Relaxed structures: Co2AlSi2

In Co2AlSi2, one Co atom in 12 was replaced by Nb, W or Re. All runs used one cell of 30 atoms, in which the atoms and the lattice relaxed.

Nb substituting for Co in Co2AlSi2 (P-3m1), 1 in 12, relaxed in r2SCAN (our DFT code):
30
Lattice="5.9604 -3.3989 -0.0827 -5.9604 -3.3989 -0.0827 0 -0.2238 -9.2088" pbc="T T T"
Co 0.132 -4.71 -8.577
Co 3.84 -4.71 -8.577
Nb 1.986 -1.889 -8.135
Si -1.577 -5.961 -7.776
Si 1.986 -5.847 -7.71
Si -0.411 -2.562 -7.693
Si 0.068 -4.608 -6.296
Si 3.904 -4.608 -6.296
Si -3.974 -4.319 -6.041
Co -2.036 -5.669 -5.589
Co 0.048 -2.27 -5.506
Co 1.986 -5.636 -5.381
Al -0.025 -6.822 -4.714
Al 1.986 -3.395 -4.678
Al -1.963 -3.423 -4.631
Co -0.01 -4.558 -4.005
Co 3.982 -4.558 -4.005
Co -3.974 -4.597 -3.871
Si -1.979 -5.722 -3.19
Si 1.986 -5.693 -3.098
Si -0.01 -2.324 -3.107
Si -0.107 -4.641 -1.76
Si -1.882 -1.242 -1.678
Si -3.974 -4.556 -1.647
Co -0.041 -2.368 -0.851
Co 4.013 -2.368 -0.851
Co -3.974 -2.423 -0.763
Al 1.986 -3.572 -0.699
Al -2.013 -3.496 -0.116
Al 0.025 -0.098 -0.034

Nb substituting for Co in Co2AlSi2 (P-3m1), 1 in 12, relaxed in PBEsol (our DFT code):
30
Lattice="5.9629 -3.3981 -0.0835 -5.9629 -3.3981 -0.0835 0 -0.2262 -9.1887" pbc="T T T"
Co 0.14 -4.701 -8.565
Co 3.833 -4.701 -8.565
Nb 1.987 -1.93 -8.117
Si -1.57 -5.949 -7.758
Si 1.987 -5.841 -7.696
Si -0.42 -2.55 -7.675
Si 0.074 -4.599 -6.284
Si 3.9 -4.599 -6.284
Si -3.976 -4.327 -6.041
Co -2.036 -5.67 -5.573
Co 0.047 -2.272 -5.489
Co 1.987 -5.638 -5.372
Al -0.026 -6.821 -4.708
Al 1.987 -3.395 -4.672
Al -1.963 -3.423 -4.625
Co -0.005 -4.557 -3.997
Co 3.979 -4.557 -3.997
Co -3.976 -4.596 -3.865
Si -1.986 -5.725 -3.186
Si 1.987 -5.692 -3.089
Si -0.003 -2.327 -3.102
Si -0.121 -4.643 -1.755
Si -1.869 -1.245 -1.671
Si -3.976 -4.55 -1.638
Co -0.038 -2.368 -0.848
Co 4.012 -2.368 -0.848
Al 1.987 -3.572 -0.738
Co -3.976 -2.429 -0.75
Al -2.019 -3.5 -0.104
Al 0.03 -0.102 -0.02

Nb substituting for Co in Co2AlSi2 (P-3m1), 1 in 12, relaxed in r2SCAN+SOC (our DFT code):
30
Lattice="5.9581 -3.3999 -0.0833 -5.9581 -3.3999 -0.0833 0 -0.2253 -9.2093" pbc="T T T"
Co 0.13 -4.714 -8.58
Co 3.84 -4.714 -8.58
Nb 1.985 -1.887 -8.137
Si -1.578 -5.966 -7.776
Si 1.985 -5.849 -7.712
Si -0.41 -2.566 -7.693
Si 0.068 -4.609 -6.298
Si 3.903 -4.609 -6.298
Si -3.973 -4.324 -6.042
Co -2.035 -5.672 -5.589
Co 0.047 -2.272 -5.505
Co 1.985 -5.639 -5.383
Al -0.025 -6.826 -4.716
Al 1.985 -3.398 -4.679
Al -1.963 -3.426 -4.632
Co -0.009 -4.561 -4.006
Co 3.98 -4.561 -4.006
Co -3.973 -4.601 -3.871
Si -1.979 -5.728 -3.19
Si 1.985 -5.697 -3.098
Si -0.009 -2.328 -3.107
Si -0.107 -4.639 -1.761
Si -1.88 -1.239 -1.678
Si -3.973 -4.555 -1.648
Co -0.04 -2.366 -0.85
Co 4.01 -2.366 -0.85
Co -3.973 -2.422 -0.763
Al 1.985 -3.571 -0.699
Al -2.012 -3.496 -0.118
Al 0.025 -0.096 -0.034

Nb substituting for Co in Co2AlSi2 (P-3m1), 1 in 12, relaxed in HSE06 (our DFT code):
30
Lattice="5.9535 -3.3825 -0.0812 -5.9535 -3.3825 -0.0812 0 -0.2205 -9.1328" pbc="T T T"
Co 0.147 -4.658 -8.502
Co 3.821 -4.658 -8.502
Nb 1.984 -1.97 -8.051
Si -1.553 -5.903 -7.702
Si 1.984 -5.793 -7.642
Si -0.433 -2.521 -7.621
Si 0.08 -4.575 -6.239
Si 3.887 -4.575 -6.239
Si -3.97 -4.302 -6.002
Co -2.044 -5.639 -5.535
Co 0.058 -2.256 -5.454
Co 1.984 -5.621 -5.332
Al -0.029 -6.79 -4.671
Al -1.957 -3.407 -4.589
Al 1.984 -3.386 -4.641
Co -0.01 -4.54 -3.979
Co 3.977 -4.54 -3.979
Co -3.97 -4.587 -3.845
Si -1.986 -5.698 -3.167
Si 1.984 -5.667 -3.062
Si 0 -2.316 -3.086
Si -0.137 -4.613 -1.752
Si -1.849 -1.23 -1.67
Si -3.97 -4.528 -1.629
Co -0.048 -2.351 -0.848
Co 4.015 -2.351 -0.848
Al 1.984 -3.565 -0.746
Co -3.97 -2.428 -0.724
Al -2.017 -3.479 -0.112
Al 0.031 -0.097 -0.031

W substituting for Co in Co2AlSi2 (P-3m1), 1 in 12, relaxed in r2SCAN (our DFT code):
{"group": "P31m", "cell": {"a": 6.808, "c": 9.292}, "sites": [["Al", "3c", 0, 0.6525, 0.0148], ["Al", "3c", 0, 0.6682, 0.4964], ["Co", "1a", 0, 0, 0.4185], ["Co", "2b", "1/3", "2/3", 0.4172], ["Co", "2b", "1/3", "2/3", 0.9183], ["Co", "3c", 0, 0.3285, 0.0845], ["Co", "3c", 0, 0.3402, 0.5769], ["Si", "1a", 0, 0, 0.1808], ["Si", "1a", 0, 0, 0.6582], ["Si", "2b", "1/3", "2/3", 0.1756], ["Si", "2b", "1/3", "2/3", 0.6708], ["Si", "3c", 0, 0.337, 0.3264], ["Si", "3c", 0, 0.3517, 0.8225], ["W", "1a", 0, 0, 0.914]]}

W substituting for Co in Co2AlSi2 (P-3m1), 1 in 12, relaxed in PBEsol (our DFT code):
{"group": "P31m", "cell": {"a": 6.809, "c": 9.285}, "sites": [["Al", "3c", 0, 0.6526, 0.014], ["Al", "3c", 0, 0.6683, 0.4966], ["Co", "1a", 0, 0, 0.4191], ["Co", "2b", "1/3", "2/3", 0.4172], ["Co", "2b", "1/3", "2/3", 0.9186], ["Co", "3c", 0, 0.3282, 0.0843], ["Co", "3c", 0, 0.3403, 0.5768], ["Si", "1a", 0, 0, 0.1811], ["Si", "1a", 0, 0, 0.659], ["Si", "2b", "1/3", "2/3", 0.1754], ["Si", "2b", "1/3", "2/3", 0.6709], ["Si", "3c", 0, 0.3371, 0.3265], ["Si", "3c", 0, 0.3503, 0.8225], ["W", "1a", 0, 0, 0.9146]]}

W substituting for Co in Co2AlSi2 (P-3m1), 1 in 12, relaxed in GAM (VASP):
{"group": "P31m", "cell": {"a": 6.754, "c": 9.305}, "sites": [["Al", "3c", 0, 0.6524, 0.0162], ["Al", "3c", 0, 0.6679, 0.4961], ["Co", "1a", 0, 0, 0.4183], ["Co", "2b", "1/3", "2/3", 0.4185], ["Co", "2b", "1/3", "2/3", 0.9194], ["Co", "3c", 0, 0.3273, 0.0823], ["Co", "3c", 0, 0.3379, 0.5766], ["Si", "1a", 0, 0, 0.1811], ["Si", "1a", 0, 0, 0.6605], ["Si", "2b", "1/3", "2/3", 0.1765], ["Si", "2b", "1/3", "2/3", 0.6722], ["Si", "3c", 0, 0.3365, 0.325], ["Si", "3c", 0, 0.3503, 0.8211], ["W", "1a", 0, 0, 0.9152]]}

W substituting for Co in Co2AlSi2 (P-3m1), 1 in 12, relaxed in r2SCAN+SOC (our DFT code):
{"group": "P31m", "cell": {"a": 6.809, "c": 9.29}, "sites": [["Al", "3c", 0, 0.6523, 0.0147], ["Al", "3c", 0, 0.6682, 0.4964], ["Co", "1a", 0, 0, 0.4186], ["Co", "2b", "1/3", "2/3", 0.4172], ["Co", "2b", "1/3", "2/3", 0.9183], ["Co", "3c", 0, 0.3283, 0.0843], ["Co", "3c", 0, 0.3401, 0.5769], ["Si", "1a", 0, 0, 0.181], ["Si", "1a", 0, 0, 0.6584], ["Si", "2b", "1/3", "2/3", 0.1756], ["Si", "2b", "1/3", "2/3", 0.6708], ["Si", "3c", 0, 0.337, 0.3265], ["Si", "3c", 0, 0.3516, 0.8224], ["W", "1a", 0, 0, 0.9144]]}

W substituting for Co in Co2AlSi2 (P-3m1), 1 in 12, relaxed in HSE06 (our DFT code):
{"group": "P31m", "cell": {"a": 6.787, "c": 9.234}, "sites": [["Al", "3c", 0, 0.6517, 0.0161], ["Al", "3c", 0, 0.6681, 0.4962], ["Co", "1a", 0, 0, 0.4193], ["Co", "2b", "1/3", "2/3", 0.4173], ["Co", "2b", "1/3", "2/3", 0.919], ["Co", "3c", 0, 0.3278, 0.0841], ["Co", "3c", 0, 0.3409, 0.5763], ["Si", "1a", 0, 0, 0.1809], ["Si", "1a", 0, 0, 0.6573], ["Si", "2b", "1/3", "2/3", 0.1761], ["Si", "2b", "1/3", "2/3", 0.6706], ["Si", "3c", 0, 0.3373, 0.3263], ["Si", "3c", 0, 0.353, 0.8221], ["W", "1a", 0, 0, 0.9132]]}

Re substituting for Co in Co2AlSi2 (P-3m1), 1 in 12, relaxed in r2SCAN (our DFT code):
{"group": "P31m", "cell": {"a": 6.787, "c": 9.282}, "sites": [["Al", "3c", 0, 0.6552, 0.008], ["Al", "3c", 0, 0.6681, 0.4979], ["Co", "1a", 0, 0, 0.4196], ["Co", "2b", "1/3", "2/3", 0.4178], ["Co", "2b", "1/3", "2/3", 0.9188], ["Co", "3c", 0, 0.331, 0.0851], ["Co", "3c", 0, 0.3391, 0.5775], ["Re", "1a", 0, 0, 0.9156], ["Si", "1a", 0, 0, 0.1808], ["Si", "1a", 0, 0, 0.6623], ["Si", "2b", "1/3", "2/3", 0.1751], ["Si", "2b", "1/3", "2/3", 0.6723], ["Si", "3c", 0, 0.3362, 0.3265], ["Si", "3c", 0, 0.343, 0.8229]]}

Re substituting for Co in Co2AlSi2 (P-3m1), 1 in 12, relaxed in PBEsol (our DFT code):
{"group": "P31m", "cell": {"a": 6.788, "c": 9.277}, "sites": [["Al", "3c", 0, 0.6553, 0.0078], ["Al", "3c", 0, 0.6681, 0.498], ["Co", "1a", 0, 0, 0.4199], ["Co", "2b", "1/3", "2/3", 0.4178], ["Co", "2b", "1/3", "2/3", 0.919], ["Co", "3c", 0, 0.3307, 0.085], ["Co", "3c", 0, 0.3391, 0.5774], ["Re", "1a", 0, 0, 0.9157], ["Si", "1a", 0, 0, 0.1808], ["Si", "1a", 0, 0, 0.6624], ["Si", "2b", "1/3", "2/3", 0.175], ["Si", "2b", "1/3", "2/3", 0.6722], ["Si", "3c", 0, 0.3363, 0.3266], ["Si", "3c", 0, 0.3426, 0.8229]]}

Re substituting for Co in Co2AlSi2 (P-3m1), 1 in 12, relaxed in GAM (VASP):
{"group": "P31m", "cell": {"a": 6.734, "c": 9.293}, "sites": [["Al", "3c", 0, 0.6557, 0.0099], ["Al", "3c", 0, 0.6679, 0.4977], ["Co", "1a", 0, 0, 0.4191], ["Co", "2b", "1/3", "2/3", 0.419], ["Co", "2b", "1/3", "2/3", 0.9199], ["Co", "3c", 0, 0.3296, 0.0829], ["Co", "3c", 0, 0.3374, 0.5772], ["Re", "1a", 0, 0, 0.9149], ["Si", "1a", 0, 0, 0.18], ["Si", "1a", 0, 0, 0.6639], ["Si", "2b", "1/3", "2/3", 0.1761], ["Si", "2b", "1/3", "2/3", 0.6736], ["Si", "3c", 0, 0.3356, 0.3252], ["Si", "3c", 0, 0.343, 0.822]]}

Re substituting for Co in Co2AlSi2 (P-3m1), 1 in 12, relaxed in r2SCAN+SOC (our DFT code):
{"group": "P31m", "cell": {"a": 6.788, "c": 9.279}, "sites": [["Al", "3c", 0, 0.6551, 0.0079], ["Al", "3c", 0, 0.668, 0.498], ["Co", "1a", 0, 0, 0.4196], ["Co", "2b", "1/3", "2/3", 0.4178], ["Co", "2b", "1/3", "2/3", 0.9188], ["Co", "3c", 0, 0.331, 0.085], ["Co", "3c", 0, 0.3389, 0.5775], ["Re", "1a", 0, 0, 0.9159], ["Si", "1a", 0, 0, 0.1809], ["Si", "1a", 0, 0, 0.6624], ["Si", "2b", "1/3", "2/3", 0.1751], ["Si", "2b", "1/3", "2/3", 0.6723], ["Si", "3c", 0, 0.3362, 0.3265], ["Si", "3c", 0, 0.343, 0.8229]]}

Re substituting for Co in Co2AlSi2 (P-3m1), 1 in 12, relaxed in HSE06 (our DFT code):
{"group": "P31m", "cell": {"a": 6.763, "c": 9.229}, "sites": [["Al", "3c", 0, 0.6544, 0.0088], ["Al", "3c", 0, 0.6681, 0.4978], ["Co", "1a", 0, 0, 0.4203], ["Co", "2b", "1/3", "2/3", 0.418], ["Co", "2b", "1/3", "2/3", 0.9194], ["Co", "3c", 0, 0.3308, 0.085], ["Co", "3c", 0, 0.3399, 0.5768], ["Re", "1a", 0, 0, 0.915], ["Si", "1a", 0, 0, 0.1809], ["Si", "1a", 0, 0, 0.6615], ["Si", "2b", "1/3", "2/3", 0.1754], ["Si", "2b", "1/3", "2/3", 0.6722], ["Si", "3c", 0, 0.3365, 0.3264], ["Si", "3c", 0, 0.3434, 0.8227]]}
